Relaxed structures from a DFT study of Mo on Al's site in Al2O3 (R-3c)

They can include metastable forms and reference structures, such as a clean host or a free molecule. Learned potentials proposed many of the starting structures, and made any amorphous part.

A periodic cell (Al31MoO48, charge +3), relaxed in r2SCAN:
80
Lattice="-4.7595 -8.2436 0 -9.5189 0 0 -4.7595 -2.7479 -8.6638" pbc="T T T"
Al -9.574 -8.171 -8.488
Al -7.173 -4.21 -8.488
Al -11.803 -4.112 -8.487
Al -14.275 -8.245 -8.429
O -13.336 -9.629 -7.588
O -8.667 -9.609 -7.578
O -15.944 -8.366 -7.589
O -11.181 -8.383 -7.572
O -8.802 -6.764 -7.594
O -13.549 -6.738 -7.589
O -10.971 -5.484 -7.594
O -6.183 -5.495 -7.572
O -13.502 -4.177 -7.576
O -8.776 -4.243 -7.594
O -6.38 -2.698 -7.581
O -11.184 -2.61 -7.572
Al -7.168 -6.872 -6.746
Al -11.881 -6.844 -6.745
Al -9.5 -2.776 -6.745
Mo -4.755 -2.75 -6.74
Al -9.517 -5.497 -6.256
Al -16.522 -9.567 -6.222
Al -12.006 -9.53 -6.221
Al -14.298 -5.637 -6.222
O -14.947 -9.733 -5.4
O -10.287 -9.735 -5.396
O -7.886 -8.165 -5.438
O -12.653 -8.085 -5.401
O -15.227 -6.92 -5.401
O -10.448 -6.869 -5.424
O -12.641 -5.578 -5.437
O -7.862 -5.619 -5.424
O -10.24 -4.004 -5.425
O -5.466 -4.048 -5.401
O -8.022 -2.752 -5.439
O -12.797 -2.712 -5.402
Al -14.276 -8.245 -4.524
Al -9.507 -8.196 -4.548
Al -11.859 -4.154 -4.547
Al -7.184 -4.141 -4.547
Al -11.901 -6.873 -4.082
Al -7.132 -6.874 -4.081
Al -9.516 -2.745 -4.081
Al -4.759 -2.747 -3.916
O -10.967 -8.246 -3.258
O -8.776 -6.983 -3.252
O -11.174 -5.394 -3.251
O -6.411 -5.379 -3.259
O -8.6 -4.113 -3.251
O -3.833 -4.136 -3.251
O -11.171 -2.866 -3.258
O -6.214 -8.25 -3.239
O -13.55 -6.981 -3.239
O -6.422 -2.858 -3.248
O -8.785 -1.26 -3.239
O -4.017 -1.253 -3.25
Al -9.517 -5.498 -2.426
Al -4.77 -5.511 -2.426
Al -7.143 -1.359 -2.425
Al -2.358 -1.379 -2.425
Al -14.276 -8.244 -1.915
Al -9.497 -8.242 -1.925
Al -11.904 -4.142 -1.926
Al -7.15 -4.106 -1.926
O -7.844 -8.367 -1.07
O -12.621 -8.339 -1.058
O -10.21 -6.764 -1.092
O -5.505 -6.765 -1.059
O -12.837 -5.511 -1.071
O -8.074 -5.464 -1.092
O -10.266 -4.266 -1.092
O -5.497 -4.222 -1.101
O -3.112 -2.656 -1.101
O -7.87 -2.615 -1.069
O -10.425 -1.388 -1.058
O -5.662 -1.372 -1.102
Al -11.831 -6.851 -0.311
Al -7.186 -6.825 -0.309
Al -9.534 -2.816 -0.311
Al -4.757 -2.749 -0.248

A periodic cell (Al31MoO48, charge +1, atomic moments summing to 1.9 μB), relaxed in r2SCAN:
80
Lattice="-4.7595 -8.2436 0 -9.5189 0 0 -4.7595 -2.7479 -8.6638" pbc="T T T"
Al -9.533 -8.2 -8.456
Al -7.168 -4.167 -8.458
Al -11.842 -4.129 -8.46
Al -14.276 -8.245 -8.427
O -13.37 -9.614 -7.58
O -8.539 -9.515 -7.63
O -11.167 -8.371 -7.574
O -15.91 -8.339 -7.582
O -13.542 -6.778 -7.582
O -8.786 -6.747 -7.59
O -10.965 -5.504 -7.59
O -6.2 -5.49 -7.575
O -13.473 -4.326 -7.624
O -8.796 -4.238 -7.589
O -6.517 -2.651 -7.622
O -11.177 -2.628 -7.577
Mo -4.761 -2.755 -6.768
Al -11.885 -6.865 -6.743
Al -7.146 -6.864 -6.742
Al -9.517 -2.761 -6.743
Al -16.591 -9.575 -6.256
Al -9.517 -5.496 -6.26
Al -11.966 -9.577 -6.247
Al -14.274 -5.575 -6.25
O -14.984 -9.73 -5.408
O -10.298 -9.704 -5.362
O -12.64 -8.113 -5.405
O -7.873 -8.138 -5.42
O -15.209 -6.892 -5.406
O -10.442 -6.868 -5.418
O -12.625 -5.601 -5.419
O -7.867 -5.613 -5.417
O -5.484 -4.076 -5.359
O -10.245 -4.01 -5.419
O -8.051 -2.752 -5.42
O -12.776 -2.717 -5.37
Al -14.278 -8.245 -4.552
Al -9.512 -8.214 -4.556
Al -11.875 -4.141 -4.555
Al -7.167 -4.135 -4.554
Al -11.899 -6.872 -4.087
Al -7.135 -6.873 -4.088
Al -9.518 -2.746 -4.089
Al -4.761 -2.749 -3.99
O -8.786 -6.98 -3.252
O -11.167 -5.387 -3.253
O -8.6 -4.123 -3.253
O -10.976 -8.24 -3.243
O -6.215 -8.246 -3.245
O -13.549 -6.982 -3.245
O -6.414 -5.389 -3.242
O -3.831 -4.126 -3.245
O -11.164 -2.861 -3.244
O -6.415 -2.864 -3.243
O -8.789 -1.262 -3.247
O -4.027 -1.257 -3.245
Al -9.517 -5.497 -2.414
Al -4.758 -5.505 -2.413
Al -7.145 -1.371 -2.414
Al -2.37 -1.371 -2.413
Al -14.276 -8.245 -1.922
Al -9.517 -8.241 -1.926
Al -11.893 -4.124 -1.927
Al -7.14 -4.125 -1.926
O -12.623 -8.353 -1.075
O -7.87 -8.361 -1.096
O -10.237 -6.759 -1.089
O -5.491 -6.764 -1.071
O -12.818 -5.489 -1.101
O -8.065 -5.49 -1.089
O -10.248 -4.243 -1.09
O -5.488 -4.231 -1.09
O -7.86 -2.642 -1.099
O -3.11 -2.644 -1.09
O -10.433 -1.379 -1.072
O -5.671 -1.377 -1.091
Al -11.876 -6.851 -0.271
Al -7.165 -6.86 -0.269
Al -9.508 -2.779 -0.27
Al -4.757 -2.751 -0.243

A periodic cell (Al31MoO48, charge -1, atomic moments summing to 1.8 μB), relaxed in r2SCAN:
80
Lattice="-4.7595 -8.2436 0 -9.5189 0 0 -4.7595 -2.7479 -8.6638" pbc="T T T"
Al -14.275 -8.245 -8.429
Al -9.517 -8.228 -8.437
Al -11.878 -4.131 -8.44
Al -7.151 -4.134 -8.437
O -13.4 -9.599 -7.582
O -8.47 -9.448 -7.64
O -15.883 -8.323 -7.583
O -11.169 -8.348 -7.59
O -13.541 -6.811 -7.584
O -8.782 -6.741 -7.592
O -10.96 -5.51 -7.592
O -6.218 -5.501 -7.588
O -13.455 -4.43 -7.64
O -8.804 -4.238 -7.59
O -11.16 -2.638 -7.591
O -6.617 -2.617 -7.635
Al -11.898 -6.869 -6.743
Al -7.135 -6.873 -6.742
Mo -4.759 -2.754 -6.664
Al -9.517 -2.747 -6.743
Al -16.632 -9.596 -6.275
Al -11.929 -9.604 -6.271
Al -14.272 -5.525 -6.272
Al -9.516 -5.497 -6.268
O -14.981 -9.725 -5.412
O -12.644 -8.116 -5.411
O -7.87 -8.127 -5.411
O -15.205 -6.895 -5.412
O -10.443 -6.85 -5.414
O -12.617 -5.609 -5.411
O -7.881 -5.623 -5.413
O -10.227 -4.018 -5.414
O -8.064 -2.755 -5.41
O -10.38 -9.595 -5.303
O -5.536 -4.2 -5.295
O -12.633 -2.7 -5.305
Al -14.277 -8.244 -4.565
Al -9.523 -8.21 -4.557
Al -11.863 -4.136 -4.555
Al -7.167 -4.147 -4.555
Al -11.906 -6.87 -4.096
Al -7.133 -6.88 -4.094
Al -4.763 -2.751 -4.148
Al -9.511 -2.742 -4.095
O -8.792 -6.976 -3.256
O -11.159 -5.385 -3.257
O -8.6 -4.132 -3.257
O -3.827 -4.112 -3.255
O -6.405 -2.873 -3.255
O -4.041 -1.261 -3.254
O -6.215 -8.251 -3.245
O -10.992 -8.212 -3.212
O -13.552 -6.98 -3.245
O -6.429 -5.416 -3.21
O -11.131 -2.861 -3.212
O -8.785 -1.259 -3.247
Al -9.517 -5.498 -2.406
Al -4.749 -5.489 -2.416
Al -7.135 -1.386 -2.417
Al -2.388 -1.373 -2.416
Al -14.277 -8.245 -1.897
Al -9.532 -8.248 -1.935
Al -11.891 -4.107 -1.936
Al -7.126 -4.136 -1.935
O -12.621 -8.361 -1.077
O -7.89 -8.355 -1.126
O -10.247 -6.755 -1.092
O -5.485 -6.756 -1.075
O -12.804 -5.476 -1.129
O -8.062 -5.5 -1.092
O -10.241 -4.237 -1.093
O -5.479 -4.232 -1.089
O -7.855 -2.662 -1.13
O -3.112 -2.636 -1.089
O -10.442 -1.377 -1.075
O -5.678 -1.382 -1.089
Al -7.16 -6.88 -0.254
Al -11.894 -6.845 -0.256
Al -9.494 -2.766 -0.255
Al -4.756 -2.75 -0.244

A periodic cell (Al31MoO48, charge -3), relaxed in r2SCAN:
80
Lattice="-4.7595 -8.2436 0 -9.5189 0 0 -4.7595 -2.7479 -8.6638" pbc="T T T"
Al -14.33 -8.251 -8.445
Al -9.548 -8.244 -8.421
Al -11.897 -4.156 -8.45
Al -6.888 -4.093 -7.958
O -11.406 -10.608 -7.751
O -13.483 -9.565 -7.592
O -8.589 -9.55 -7.593
O -15.953 -8.4 -7.592
O -11.198 -8.25 -7.628
O -13.522 -6.854 -7.593
O -8.785 -6.752 -7.581
O -6.188 -5.735 -7.642
O -10.922 -5.478 -7.604
O -13.458 -4.479 -7.645
O -8.743 -4.208 -7.558
O -11.201 -2.671 -7.593
Al -11.87 -6.838 -6.758
Al -7.149 -6.956 -6.727
Al -9.559 -2.707 -6.743
Mo -5.017 -2.929 -6.545
Al -16.742 -9.666 -6.262
Al -11.928 -9.552 -6.317
Al -14.234 -5.607 -6.293
Al -9.493 -5.479 -6.264
O -15.081 -9.739 -5.406
O -10.407 -9.476 -5.358
O -12.671 -8.111 -5.409
O -7.885 -8.134 -5.41
O -15.217 -6.97 -5.427
O -10.42 -6.829 -5.416
O -12.556 -5.649 -5.435
O -7.82 -5.585 -5.443
O -10.245 -4.026 -5.413
O -8.185 -2.643 -5.427
O -12.715 -2.787 -5.319
O -5.241 -4.485 -5.034
Al -6.945 -3.94 -5.05
Al -14.31 -8.286 -4.561
Al -9.521 -8.203 -4.567
Al -11.873 -4.16 -4.537
Al -11.918 -6.884 -4.113
Al -7.121 -6.836 -4.076
Al -9.524 -2.773 -4.082
Al -4.72 -2.784 -4.096
O -8.82 -6.954 -3.301
O -11.172 -5.402 -3.257
O -6.409 -2.87 -3.331
O -4.054 -1.265 -3.26
O -6.222 -8.264 -3.224
O -11.01 -8.209 -3.208
O -13.552 -6.984 -3.246
O -8.644 -4.122 -3.247
O -3.772 -4.123 -3.175
O -11.138 -2.853 -3.193
O -8.804 -1.264 -3.244
O -6.425 -5.491 -3.122
Al -9.528 -5.483 -2.43
Al -4.757 -5.495 -2.405
Al -7.141 -1.401 -2.441
Al -2.417 -1.365 -2.287
Al -7.142 -4.151 -2.074
Al -9.558 -8.234 -1.951
Al -14.302 -8.247 -1.897
Al -11.908 -4.105 -1.906
O -7.936 -8.272 -1.213
O -7.847 -2.675 -1.163
O -12.644 -8.38 -1.079
O -10.294 -6.762 -1.101
O -5.475 -6.746 -1.082
O -12.816 -5.5 -1.086
O -8.11 -5.476 -1.126
O -10.258 -4.258 -1.096
O -5.484 -4.209 -1.111
O -3.119 -2.649 -1.099
O -5.685 -1.38 -1.098
O -10.443 -1.363 -1.008
Al -7.211 -6.837 -0.368
Al -9.485 -2.793 -0.27
Al -4.706 -2.732 -0.254
Al -11.943 -6.881 -0.224

A periodic cell (Al31MoO48, charge -2, atomic moments summing to 0.9 μB), relaxed in r2SCAN:
80
Lattice="-4.7595 -8.2436 0 -9.5189 0 0 -4.7595 -2.7479 -8.6638" pbc="T T T"
Al -11.877 -4.127 -8.45
Al -14.28 -8.25 -8.423
Al -9.528 -8.244 -8.426
Al -7.149 -4.13 -8.429
O -8.461 -9.436 -7.689
O -13.439 -4.454 -7.716
O -6.631 -2.613 -7.659
O -13.408 -9.605 -7.587
O -15.883 -8.325 -7.592
O -11.181 -8.344 -7.596
O -13.548 -6.818 -7.596
O -8.782 -6.743 -7.592
O -10.964 -5.518 -7.595
O -6.224 -5.495 -7.587
O -8.812 -4.24 -7.589
O -11.159 -2.646 -7.6
Al -11.925 -6.875 -6.75
Al -7.12 -6.884 -6.742
Al -9.527 -2.739 -6.741
Mo -4.741 -2.801 -6.618
Al -16.715 -9.652 -6.291
Al -11.889 -9.636 -6.281
Al -9.525 -5.506 -6.271
Al -14.276 -5.407 -6.269
O -15 -9.73 -5.424
O -12.647 -8.13 -5.421
O -7.88 -8.133 -5.419
O -15.209 -6.884 -5.422
O -10.451 -6.857 -5.416
O -12.619 -5.616 -5.416
O -7.901 -5.632 -5.407
O -10.236 -4.028 -5.413
O -8.08 -2.758 -5.411
O -10.392 -9.596 -5.267
O -5.591 -4.232 -5.192
O -12.601 -2.692 -5.212
Al -14.291 -8.246 -4.595
Al -9.527 -8.222 -4.559
Al -11.872 -4.151 -4.549
Al -7.207 -4.148 -4.542
Al -4.782 -2.779 -4.157
Al -11.914 -6.884 -4.106
Al -7.136 -6.883 -4.104
Al -9.532 -2.738 -4.103
O -6.225 -8.26 -3.255
O -13.562 -6.986 -3.258
O -8.799 -6.983 -3.262
O -11.163 -5.397 -3.264
O -8.62 -4.139 -3.263
O -8.796 -1.262 -3.256
O -11.004 -8.213 -3.206
O -6.456 -5.441 -3.176
O -3.831 -4.124 -3.24
O -11.121 -2.872 -3.185
O -6.423 -2.879 -3.234
O -4.055 -1.268 -3.24
Al -9.525 -5.508 -2.408
Al -4.757 -5.5 -2.417
Al -7.146 -1.394 -2.422
Al -2.398 -1.38 -2.417
Al -14.283 -8.251 -1.908
Al -9.54 -8.258 -1.942
Al -11.899 -4.11 -1.937
Al -7.126 -4.147 -1.933
O -7.86 -2.677 -1.154
O -12.621 -8.365 -1.098
O -7.9 -8.358 -1.136
O -10.252 -6.762 -1.099
O -5.491 -6.763 -1.083
O -12.805 -5.479 -1.149
O -8.075 -5.506 -1.093
O -10.249 -4.25 -1.097
O -5.483 -4.241 -1.082
O -3.118 -2.641 -1.085
O -10.45 -1.382 -1.085
O -5.681 -1.389 -1.086
Al -7.167 -6.887 -0.255
Al -11.901 -6.841 -0.262
Al -9.492 -2.781 -0.262
Al -4.758 -2.758 -0.238

A periodic cell (Al31MoO48, atomic moments summing to 2.8 μB), relaxed in r2SCAN:
80
Lattice="-4.7595 -8.2436 0 -9.5189 0 0 -4.7595 -2.7479 -8.6638" pbc="T T T"
Al -14.276 -8.245 -8.426
Al -9.524 -8.208 -8.448
Al -11.861 -4.135 -8.448
Al -7.165 -4.148 -8.448
O -13.391 -9.606 -7.579
O -8.495 -9.465 -7.638
O -11.166 -8.362 -7.581
O -15.896 -8.329 -7.579
O -13.54 -6.798 -7.58
O -8.782 -6.742 -7.59
O -10.963 -5.511 -7.591
O -6.21 -5.492 -7.581
O -13.464 -4.398 -7.637
O -8.805 -4.237 -7.59
O -11.174 -2.634 -7.582
O -6.592 -2.627 -7.639
Mo -4.756 -2.75 -6.751
Al -11.89 -6.873 -6.742
Al -7.138 -6.865 -6.743
Al -9.521 -2.754 -6.742
Al -16.615 -9.585 -6.261
Al -11.945 -9.6 -6.261
Al -14.268 -5.548 -6.261
Al -9.517 -5.497 -6.263
O -14.989 -9.728 -5.408
O -12.637 -8.122 -5.407
O -7.869 -8.129 -5.413
O -15.203 -6.886 -5.407
O -10.439 -6.865 -5.416
O -12.619 -5.609 -5.412
O -7.871 -5.613 -5.416
O -10.24 -4.015 -5.416
O -8.061 -2.755 -5.412
O -10.324 -9.676 -5.334
O -5.495 -4.108 -5.333
O -12.729 -2.708 -5.333
Al -14.276 -8.245 -4.56
Al -9.518 -8.22 -4.558
Al -11.874 -4.135 -4.557
Al -7.159 -4.137 -4.557
Al -11.9 -6.872 -4.092
Al -7.134 -6.874 -4.092
Al -9.515 -2.745 -4.092
Al -4.756 -2.749 -4.045
O -8.79 -6.977 -3.256
O -11.162 -5.385 -3.256
O -8.598 -4.128 -3.256
O -10.983 -8.231 -3.23
O -6.214 -8.246 -3.246
O -13.548 -6.982 -3.245
O -6.416 -5.4 -3.23
O -3.827 -4.122 -3.244
O -11.15 -2.86 -3.23
O -6.41 -2.868 -3.244
O -8.788 -1.261 -3.246
O -4.033 -1.257 -3.244
Al -9.516 -5.497 -2.412
Al -4.751 -5.5 -2.412
Al -7.142 -1.38 -2.412
Al -2.378 -1.369 -2.412
Al -14.277 -8.245 -1.913
Al -9.526 -8.242 -1.931
Al -11.89 -4.116 -1.93
Al -7.134 -4.132 -1.931
O -12.627 -8.358 -1.071
O -7.884 -8.358 -1.115
O -10.243 -6.755 -1.091
O -5.486 -6.761 -1.071
O -12.809 -5.482 -1.115
O -8.065 -5.496 -1.091
O -10.242 -4.241 -1.091
O -5.484 -4.232 -1.09
O -7.857 -2.654 -1.116
O -3.111 -2.639 -1.09
O -10.438 -1.375 -1.071
O -5.676 -1.378 -1.09
Al -7.165 -6.872 -0.262
Al -11.884 -6.847 -0.262
Al -9.502 -2.773 -0.262
Al -4.757 -2.749 -0.243

A periodic cell (Al31MoO48, charge +2, atomic moments summing to 0.9 μB), relaxed in r2SCAN:
80
Lattice="-4.7595 -8.2436 0 -9.5189 0 0 -4.7595 -2.7479 -8.6638" pbc="T T T"
Al -9.552 -8.194 -8.47
Al -7.17 -4.172 -8.461
Al -11.807 -4.116 -8.493
Al -14.273 -8.245 -8.431
O -13.361 -9.619 -7.587
O -8.595 -9.542 -7.587
O -11.176 -8.37 -7.576
O -15.924 -8.347 -7.589
O -8.798 -6.753 -7.594
O -13.55 -6.739 -7.587
O -10.978 -5.488 -7.595
O -6.189 -5.488 -7.57
O -13.506 -4.209 -7.617
O -8.792 -4.24 -7.592
O -6.463 -2.651 -7.616
O -11.181 -2.619 -7.581
Mo -4.732 -2.773 -6.752
Al -11.886 -6.856 -6.748
Al -7.164 -6.867 -6.745
Al -9.513 -2.766 -6.744
Al -11.986 -9.565 -6.253
Al -9.521 -5.496 -6.261
Al -16.565 -9.564 -6.247
Al -14.304 -5.623 -6.215
O -14.973 -9.734 -5.408
O -10.282 -9.742 -5.402
O -12.647 -8.105 -5.411
O -7.883 -8.146 -5.428
O -15.226 -6.916 -5.399
O -10.449 -6.871 -5.425
O -12.641 -5.585 -5.436
O -7.87 -5.618 -5.422
O -5.486 -4.069 -5.372
O -10.248 -4.008 -5.423
O -8.045 -2.751 -5.427
O -12.777 -2.704 -5.387
Al -9.511 -8.211 -4.557
Al -7.181 -4.14 -4.554
Al -14.278 -8.254 -4.54
Al -11.869 -4.148 -4.549
Al -11.901 -6.877 -4.09
Al -7.138 -6.879 -4.083
Al -9.52 -2.749 -4.088
Al -4.763 -2.762 -3.959
O -10.971 -8.251 -3.262
O -8.785 -6.985 -3.253
O -11.173 -5.395 -3.256
O -6.416 -5.388 -3.25
O -8.603 -4.121 -3.251
O -11.169 -2.868 -3.251
O -4.026 -1.263 -3.255
O -6.216 -8.253 -3.242
O -13.55 -6.985 -3.248
O -3.831 -4.136 -3.246
O -6.421 -2.864 -3.248
O -8.79 -1.265 -3.245
Al -9.52 -5.503 -2.421
Al -4.766 -5.514 -2.418
Al -7.146 -1.368 -2.429
Al -2.368 -1.379 -2.417
Al -14.278 -8.246 -1.921
Al -9.507 -8.243 -1.93
Al -11.903 -4.135 -1.927
Al -7.146 -4.121 -1.925
O -7.861 -8.367 -1.089
O -12.62 -8.346 -1.072
O -10.228 -6.764 -1.095
O -5.492 -6.763 -1.073
O -12.826 -5.502 -1.087
O -8.068 -5.484 -1.086
O -10.26 -4.26 -1.095
O -5.494 -4.228 -1.097
O -7.869 -2.627 -1.081
O -3.107 -2.65 -1.091
O -10.429 -1.386 -1.067
O -5.664 -1.379 -1.107
Al -7.164 -6.856 -0.282
Al -11.856 -6.849 -0.287
Al -9.532 -2.805 -0.302
Al -4.753 -2.754 -0.248

A periodic cell (Al31MoO48, charge -5), relaxed in r2SCAN:
80
Lattice="-4.7595 -8.2436 0 -9.5189 0 0 -4.7595 -2.7479 -8.6638" pbc="T T T"
Al -11.736 -4.132 -8.552
Al -9.532 -8.197 -8.512
Al -14.295 -8.173 -8.426
O -13.386 -4.194 -7.968
Al -6.878 -4.142 -7.918
O -6.302 -5.801 -7.796
O -11.518 -10.622 -7.748
O -8.525 -9.601 -7.719
O -11.198 -8.211 -7.663
O -13.503 -9.508 -7.58
O -15.924 -8.396 -7.624
O -8.793 -6.752 -7.625
O -13.534 -6.707 -7.608
O -10.913 -5.469 -7.639
O -8.734 -4.223 -7.582
O -11.128 -2.657 -7.633
Al -11.919 -6.79 -6.78
Al -9.523 -2.69 -6.759
Al -7.132 -6.955 -6.75
Mo -5.017 -2.966 -6.634
Al -11.977 -9.485 -6.374
Al -16.691 -9.68 -6.297
Al -9.489 -5.486 -6.295
Al -14.345 -5.393 -5.915
O -15.051 -9.75 -5.454
O -10.417 -9.526 -5.47
O -7.947 -8.165 -5.538
O -12.674 -8.054 -5.469
O -15.246 -6.969 -5.462
O -10.44 -6.827 -5.467
O -7.841 -5.609 -5.451
O -12.549 -5.549 -5.465
O -8.128 -2.68 -5.5
O -10.22 -4.025 -5.446
O -12.719 -2.782 -5.38
Al -6.85 -3.945 -5.098
Al -9.551 -8.247 -4.638
Al -11.825 -4.098 -4.533
Al -14.326 -8.264 -4.415
O -5.428 -4.793 -4.321
Al -11.917 -6.853 -4.151
Al -7.167 -6.868 -4.071
Al -4.743 -2.855 -4.084
Al -9.462 -2.772 -4.127
O -6.344 -8.322 -3.414
O -8.882 -6.977 -3.371
O -13.528 -6.9 -3.393
O -8.754 -1.314 -3.395
O -11.019 -8.219 -3.279
O -11.133 -5.393 -3.296
O -8.619 -4.148 -3.273
O -6.422 -2.825 -3.294
O -4.075 -1.277 -3.335
O -3.657 -4.054 -3.186
O -11.071 -2.839 -3.227
O -6.649 -5.792 -2.752
Al -4.832 -5.508 -2.65
Al -7.238 -1.352 -2.511
Al -9.517 -5.489 -2.446
Al -2.323 -1.304 -2.346
Al -7.16 -4.143 -2.078
Al -9.538 -8.248 -2.045
Al -11.882 -4.072 -1.916
O -7.925 -8.231 -1.29
O -10.248 -6.759 -1.162
O -5.459 -4.206 -1.177
O -7.832 -2.655 -1.199
O -3.113 -2.597 -1.176
O -12.522 -8.307 -1.141
O -12.775 -5.46 -1.109
O -10.242 -4.246 -1.133
O -5.615 -1.371 -1.132
O -5.411 -6.802 -0.951
O -8.173 -5.409 -1.036
O -10.47 -1.379 -0.989
Al -7.19 -6.811 -0.471
Al -14.163 -8.311 -0.395
Al -11.836 -6.804 -0.3
Al -4.657 -2.731 -0.31
Al -9.485 -2.805 -0.224

A periodic cell (Al31MoO48, charge -4, atomic moments summing to 0.9 μB), relaxed in r2SCAN:
80
Lattice="-4.7595 -8.2436 0 -9.5189 0 0 -4.7595 -2.7479 -8.6638" pbc="T T T"
Al -9.505 -8.277 -8.478
Al -11.886 -4.123 -8.475
Al -14.297 -8.214 -8.387
Al -7.152 -4.117 -8.447
O -11.208 -8.289 -7.658
O -6.311 -5.574 -7.73
O -13.455 -4.315 -7.731
O -6.647 -2.562 -7.713
O -13.451 -9.576 -7.559
O -8.499 -9.514 -7.611
O -15.911 -8.352 -7.587
O -13.568 -6.762 -7.555
O -8.801 -6.751 -7.604
O -10.965 -5.491 -7.612
O -8.812 -4.224 -7.6
O -11.158 -2.651 -7.615
Al -7.119 -6.876 -6.76
Al -11.929 -6.83 -6.765
Al -9.542 -2.726 -6.738
Mo -4.916 -2.902 -6.533
Al -16.697 -9.614 -6.286
Al -11.939 -9.571 -6.348
Al -9.497 -5.488 -6.277
Al -14.301 -5.344 -5.989
O -10.386 -9.456 -5.472
O -15.224 -6.965 -5.48
O -15.024 -9.74 -5.432
O -12.661 -8.095 -5.434
O -7.886 -8.107 -5.422
O -10.44 -6.821 -5.43
O -12.565 -5.594 -5.389
O -7.833 -5.573 -5.438
O -10.219 -4.027 -5.42
O -8.112 -2.702 -5.437
O -12.638 -2.722 -5.34
Al -6.754 -3.969 -5.15
Al -14.308 -8.271 -4.599
Al -9.531 -8.219 -4.601
Al -11.833 -4.1 -4.523
O -5.422 -4.912 -4.311
Al -11.906 -6.867 -4.107
Al -7.154 -6.814 -4.077
Al -4.763 -2.87 -4.075
Al -9.444 -2.8 -4.084
O -6.215 -8.283 -3.285
O -13.561 -6.992 -3.26
O -8.865 -6.996 -3.289
O -8.78 -1.263 -3.274
O -4.062 -1.282 -3.291
O -11.017 -8.236 -3.24
O -11.154 -5.401 -3.246
O -8.668 -4.149 -3.186
O -3.675 -4.04 -3.151
O -11.082 -2.85 -3.217
O -6.421 -2.87 -3.234
O -6.688 -5.786 -2.715
Al -4.879 -5.44 -2.632
Al -9.537 -5.506 -2.376
Al -7.149 -1.41 -2.431
Al -2.388 -1.381 -2.45
Al -9.555 -8.248 -1.977
Al -7.21 -4.171 -2.02
Al -14.275 -8.242 -1.919
Al -11.889 -4.116 -1.88
O -7.907 -8.336 -1.182
O -12.604 -8.36 -1.129
O -10.284 -6.784 -1.103
O -12.796 -5.484 -1.095
O -10.275 -4.236 -1.059
O -5.485 -4.236 -1.143
O -7.866 -2.669 -1.134
O -3.139 -2.595 -1.108
O -10.456 -1.371 -1.098
O -5.676 -1.383 -1.103
O -5.407 -6.844 -0.98
O -8.187 -5.472 -0.985
Al -7.141 -6.843 -0.356
Al -4.775 -2.776 -0.263
Al -11.919 -6.858 -0.243
Al -9.511 -2.754 -0.173

A periodic cell (Al31MoO48, charge -3), relaxed in r2SCAN:
80
Lattice="-4.7595 -8.2436 0 -9.5189 0 0 -4.7595 -2.7479 -8.6638" pbc="T T T"
Al -14.273 -8.23 -8.454
Al -9.54 -8.182 -8.419
Al -11.851 -4.102 -8.411
Al -7.155 -4.147 -8.413
O -8.395 -9.31 -7.668
O -13.396 -4.543 -7.656
O -6.752 -2.587 -7.663
O -13.436 -9.561 -7.615
O -15.847 -8.286 -7.619
O -11.189 -8.313 -7.592
O -13.539 -6.84 -7.615
O -8.773 -6.704 -7.605
O -10.947 -5.506 -7.604
O -6.221 -5.517 -7.592
O -8.821 -4.222 -7.604
O -11.131 -2.608 -7.592
Mo -4.75 -2.733 -6.826
Al -11.926 -6.858 -6.747
Al -7.115 -6.883 -6.747
Al -9.502 -2.7 -6.746
Al -16.682 -9.622 -6.269
Al -11.868 -9.615 -6.267
Al -14.275 -5.455 -6.265
Al -9.513 -5.481 -6.29
O -7.889 -8.102 -5.461
O -12.594 -5.584 -5.457
O -8.058 -2.764 -5.46
O -15 -9.717 -5.436
O -12.622 -8.116 -5.436
O -15.198 -6.858 -5.436
O -10.429 -6.84 -5.432
O -7.878 -5.596 -5.431
O -10.232 -4.009 -5.431
O -10.327 -9.615 -5.3
O -5.528 -4.12 -5.301
O -12.681 -2.715 -5.297
Al -9.511 -8.204 -4.574
Al -11.871 -4.126 -4.572
Al -7.157 -4.116 -4.574
Al -14.274 -8.23 -4.413
Al -4.752 -2.734 -4.151
Al -11.904 -6.863 -4.13
Al -7.122 -6.861 -4.129
Al -9.513 -2.721 -4.129
O -6.294 -8.233 -3.367
O -13.508 -6.893 -3.367
O -8.741 -1.316 -3.367
O -8.797 -6.952 -3.29
O -11.145 -5.364 -3.291
O -8.596 -4.125 -3.291
O -3.828 -4.102 -3.255
O -6.401 -2.85 -3.256
O -4.03 -1.246 -3.257
O -10.985 -8.199 -3.224
O -6.424 -5.394 -3.224
O -11.13 -2.849 -3.222
Al -4.725 -5.569 -2.45
Al -9.513 -5.481 -2.442
Al -7.224 -1.34 -2.448
Al -2.312 -1.291 -2.447
Al -9.532 -8.258 -1.968
Al -11.909 -4.074 -1.966
Al -7.1 -4.106 -1.967
O -7.891 -8.329 -1.166
O -12.791 -5.46 -1.169
O -7.861 -2.651 -1.167
O -12.552 -8.328 -1.068
O -10.23 -6.74 -1.127
O -5.528 -6.687 -1.066
O -8.065 -5.471 -1.126
O -10.245 -4.233 -1.126
O -5.475 -4.213 -1.089
O -3.112 -2.616 -1.09
O -10.461 -1.425 -1.065
O -5.677 -1.368 -1.09
Al -14.273 -8.227 -0.569
Al -11.841 -6.775 -0.251
Al -4.754 -2.729 -0.264
Al -7.229 -6.846 -0.249
Al -9.474 -2.819 -0.247
